Relaxed structures: Bi

In pure Bi, every Bi atom was replaced by In or Sb. Each began in the structure of Bi, and the atoms and the lattice relaxed within its symmetry.

Bi (R-3m), relaxed in r2SCAN+D3(BJ) (VASP):
{"group": "R-3m", "cell": {"a": 4.523, "c": 11.99}, "sites": [["Bi", "6c", 0, 0, 0.234]]}

Bi (R-3m), relaxed in RPBE (SIESTA):
{"group": "R-3m", "cell": {"a": 4.612, "c": 12.683}, "sites": [["Bi", "6c", 0, 0, 0.2314]]}

Sb (R-3m), relaxed in RPBE (SIESTA):
{"group": "R-3m", "cell": {"a": 4.409, "c": 11.922}, "sites": [["Sb", "6c", 0, 0, 0.2314]]}
